Relaxed structures: Sc2Pt3Al

The amount of Hf in Sc2Pt3Al was varied, by putting it in place of one Sc atom in cells of 48, 24 and 12 atoms. In each cell the atoms and the lattice relaxed.

Sc2Pt3Al (R-3m), relaxed in WC (GPAW):
{"group": "R-3m", "cell": {"a": 5.379, "c": 12.033}, "sites": [["Al", "3a", 0, 0, 0], ["Pt", "9d", 0, 0.5, 0.5], ["Sc", "6c", 0, 0, 0.3728]]}

Sc2Pt3Al (R-3m), relaxed in r2SCAN+D3(BJ) (our DFT code):
{"group": "R-3m", "cell": {"a": 5.377, "c": 11.962}, "sites": [["Al", "3a", 0, 0, 0], ["Pt", "9d", 0, 0.5, 0.5], ["Sc", "6c", 0, 0, 0.3726]]}

Sc2Pt3Al (R-3m), relaxed in HSE06 (our DFT code):
{"group": "R-3m", "cell": {"a": 5.4, "c": 12.013}, "sites": [["Al", "3a", 0, 0, 0], ["Pt", "9d", 0, 0.5, 0.5], ["Sc", "6c", 0, 0, 0.3727]]}

Hf substituting for Sc in Sc2Pt3Al (R-3m), 6.25% Hf, relaxed in r2SCAN (our DFT code):
{"group": "R3m", "cell": {"a": 10.794, "c": 24.11}, "sites": [["Al", "3a", 0, 0, 0.0004], ["Al", "3a", 0, 0, 0.5001], ["Al", "9b", 0.0004, 0.5002, 0.5], ["Al", "9b", 0.1667, 0.3334, 0.3332], ["Hf", "3a", 0, 0, 0.1872], ["Pt", "9b", 0.0833, 0.1667, 0.9166], ["Pt", "9b", 0.0835, 0.167, 0.4169], ["Pt", "9b", 0.1666, 0.0833, 0.0843], ["Pt", "9b", 0.1669, 0.0835, 0.5833], ["Pt", "18c", 0.0003, 0.2488, 0.2495], ["Pt", "18c", 0.0835, 0.4168, 0.4166], ["Sc", "3a", 0, 0, 0.3165], ["Sc", "3a", 0, 0, 0.6857], ["Sc", "3a", 0, 0, 0.8133], ["Sc", "9b", 0.0001, 0.5, 0.1866], ["Sc", "9b", 0.0002, 0.5001, 0.3141], ["Sc", "9b", 0.0017, 0.5009, 0.6854], ["Sc", "9b", 0.1674, 0.3347, 0.1463]]}

Hf substituting for Sc in Sc2Pt3Al (R-3m), 6.25% Hf, relaxed in PBEsol (our DFT code):
{"group": "R3m", "cell": {"a": 10.722, "c": 24.061}, "sites": [["Al", "3a", 0, 0, 0.0005], ["Al", "3a", 0, 0, 0.5001], ["Al", "9b", 0, 0.5, 0.9999], ["Al", "9b", 0.0008, 0.5004, 0.4999], ["Hf", "3a", 0, 0, 0.1878], ["Pt", "9b", 0.0833, 0.1667, 0.9167], ["Pt", "9b", 0.0835, 0.167, 0.4169], ["Pt", "9b", 0.1666, 0.0833, 0.0843], ["Pt", "9b", 0.1669, 0.0835, 0.5833], ["Pt", "18c", 0.0003, 0.2489, 0.2494], ["Pt", "18c", 0.0835, 0.4168, 0.4165], ["Sc", "3a", 0, 0, 0.3163], ["Sc", "3a", 0, 0, 0.6861], ["Sc", "3a", 0, 0, 0.813], ["Sc", "9b", 0.0001, 0.5001, 0.3137], ["Sc", "9b", 0.0002, 0.5001, 0.1869], ["Sc", "9b", 0.0016, 0.5008, 0.6858], ["Sc", "9b", 0.1672, 0.3344, 0.1459]]}

Hf substituting for Sc in Sc2Pt3Al (R-3m), 6.25% Hf, relaxed in HSE06 (our DFT code):
{"group": "R3m", "cell": {"a": 10.786, "c": 24.084}, "sites": [["Al", "3a", 0, 0, 0.0004], ["Al", "3a", 0, 0, 0.5002], ["Al", "9b", 0.0002, 0.5001, 0.4999], ["Al", "9b", 0.1667, 0.3335, 0.3333], ["Hf", "3a", 0, 0, 0.1882], ["Pt", "9b", 0.0833, 0.1666, 0.9165], ["Pt", "9b", 0.0836, 0.1671, 0.417], ["Pt", "9b", 0.1664, 0.0832, 0.0842], ["Pt", "9b", 0.1671, 0.0835, 0.5833], ["Pt", "18c", 0.0004, 0.2488, 0.2494], ["Pt", "18c", 0.0835, 0.4167, 0.4167], ["Sc", "3a", 0, 0, 0.3171], ["Sc", "3a", 0, 0, 0.6854], ["Sc", "3a", 0, 0, 0.8125], ["Sc", "9b", 0, 0.5, 0.1873], ["Sc", "9b", 0.0004, 0.5002, 0.3144], ["Sc", "9b", 0.002, 0.501, 0.6851], ["Sc", "9b", 0.1675, 0.335, 0.1455]]}

Hf substituting for Sc in Sc2Pt3Al (R-3m), 12.5% Hf, relaxed in r2SCAN (our DFT code):
{"group": "R3m", "cell": {"a": 10.787, "c": 12.064}, "sites": [["Al", "3a", 0, 0, 0.9989], ["Al", "9b", 0.0003, 0.5002, 0.0001], ["Hf", "3a", 0, 0, 0.6275], ["Pt", "9b", 0.0835, 0.167, 0.1661], ["Pt", "9b", 0.1669, 0.0834, 0.8315], ["Pt", "18c", 0.0003, 0.2488, 0.5011], ["Sc", "3a", 0, 0, 0.3683], ["Sc", "9b", 0.0017, 0.5008, 0.6285], ["Sc", "9b", 0.1674, 0.3347, 0.7066]]}

Hf substituting for Sc in Sc2Pt3Al (R-3m), 12.5% Hf, relaxed in PBEsol (our DFT code):
{"group": "R3m", "cell": {"a": 10.716, "c": 12.04}, "sites": [["Al", "3a", 0, 0, 0.9988], ["Al", "9b", 0.0008, 0.5004, 0.0003], ["Hf", "3a", 0, 0, 0.626], ["Pt", "9b", 0.0835, 0.167, 0.166], ["Pt", "9b", 0.1668, 0.0834, 0.8315], ["Pt", "18c", 0.0003, 0.2488, 0.5013], ["Sc", "3a", 0, 0, 0.3684], ["Sc", "9b", 0.0018, 0.5009, 0.6278], ["Sc", "9b", 0.1673, 0.3345, 0.7075]]}

Hf substituting for Sc in Sc2Pt3Al (R-3m), 12.5% Hf, relaxed in HSE06 (our DFT code):
{"group": "R3m", "cell": {"a": 10.78, "c": 12.052}, "sites": [["Al", "3a", 0, 0, 0.9988], ["Al", "9b", 0.0003, 0.5002, 0.0002], ["Hf", "3a", 0, 0, 0.6267], ["Pt", "9b", 0.0835, 0.167, 0.1661], ["Pt", "9b", 0.1668, 0.0834, 0.8316], ["Pt", "18c", 0.0003, 0.2488, 0.5011], ["Sc", "3a", 0, 0, 0.3682], ["Sc", "9b", 0.0017, 0.5008, 0.6282], ["Sc", "9b", 0.1675, 0.3349, 0.7071]]}

Hf substituting for Sc in Sc2Pt3Al (R-3m), 25% Hf, relaxed in r2SCAN (our DFT code):
12
Lattice="2.6896 4.6585 0 2.6896 -4.6585 0 0 -3.1057 -8.0832" pbc="T T T"
Al 0.013 -3.115 -8.073
Sc 2.702 -4.668 -7.641
Pt 1.413 -2.439 -6.036
Pt 4.106 -2.241 -6.036
Pt 2.588 -0.007 -6.036
Sc 2.702 -4.668 -4.573
Al 2.702 -1.562 -4.034
Hf 2.702 1.544 -3.528
Pt 2.92 -3.121 -2.035
Pt 1.243 -0.971 -2.035
Pt 3.944 -0.594 -2.035
Sc 2.702 1.544 -0.411

Hf substituting for Sc in Sc2Pt3Al (R-3m), 25% Hf, relaxed in PBEsol (our DFT code):
12
Lattice="2.6717 4.6275 0 2.6717 -4.6275 0 0 -3.085 -8.0687" pbc="T T T"
Al 0.013 -3.094 -8.061
Sc 2.684 -4.637 -7.614
Pt 1.392 -2.402 -6.027
Pt 4.067 -2.246 -6.027
Pt 2.595 -0.007 -6.027
Sc 2.684 -4.637 -4.569
Al 2.684 -1.552 -4.028
Hf 2.684 1.533 -3.515
Pt 2.878 -3.1 -2.031
Pt 1.247 -0.946 -2.031
Pt 3.928 -0.61 -2.031
Sc 2.684 1.533 -0.417

Hf substituting for Sc in Sc2Pt3Al (R-3m), 25% Hf, relaxed in WC (GPAW):
12
Lattice="2.6782 4.6388 0 2.6782 -4.6388 0 0 -3.0926 -8.0849" pbc="T T T"
Al 0.013 -3.102 -8.077
Sc 2.691 -4.648 -7.633
Pt 1.403 -2.421 -6.039
Pt 4.085 -2.238 -6.039
Pt 2.585 -0.007 -6.039
Sc 2.691 -4.648 -4.578
Al 2.691 -1.555 -4.036
Hf 2.691 1.537 -3.523
Pt 2.898 -3.107 -2.035
Pt 1.244 -0.958 -2.035
Pt 3.932 -0.6 -2.035
Sc 2.691 1.537 -0.416

Hf substituting for Sc in Sc2Pt3Al (R-3m), 25% Hf, relaxed in r2SCAN+D3(BJ) (our DFT code):
12
Lattice="2.6763 4.6355 0 2.6763 -4.6355 0 0 -3.0903 -8.0441" pbc="T T T"
Al 0.013 -3.099 -8.034
Sc 2.689 -4.645 -7.595
Pt 1.406 -2.427 -6.009
Pt 4.086 -2.229 -6.009
Pt 2.575 -0.007 -6.009
Sc 2.689 -4.645 -4.55
Al 2.689 -1.554 -4.015
Hf 2.689 1.536 -3.512
Pt 2.902 -3.105 -2.023
Pt 1.239 -0.963 -2.023
Pt 3.926 -0.594 -2.023
Sc 2.689 1.536 -0.415

Hf substituting for Sc in Sc2Pt3Al (R-3m), 25% Hf, relaxed in HSE06 (our DFT code):
12
Lattice="2.6864 4.653 0 2.6864 -4.653 0 0 -3.102 -8.0854" pbc="T T T"
Al 0.013 -3.111 -8.073
Sc 2.699 -4.662 -7.657
Pt 1.402 -2.422 -6.036
Pt 4.094 -2.253 -6.036
Pt 2.601 -0.006 -6.036
Sc 2.699 -4.662 -4.597
Al 2.699 -1.56 -4.038
Hf 2.699 1.542 -3.507
Pt 2.888 -3.118 -2.038
Pt 1.255 -0.945 -2.038
Pt 3.954 -0.617 -2.038
Sc 2.699 1.542 -0.393
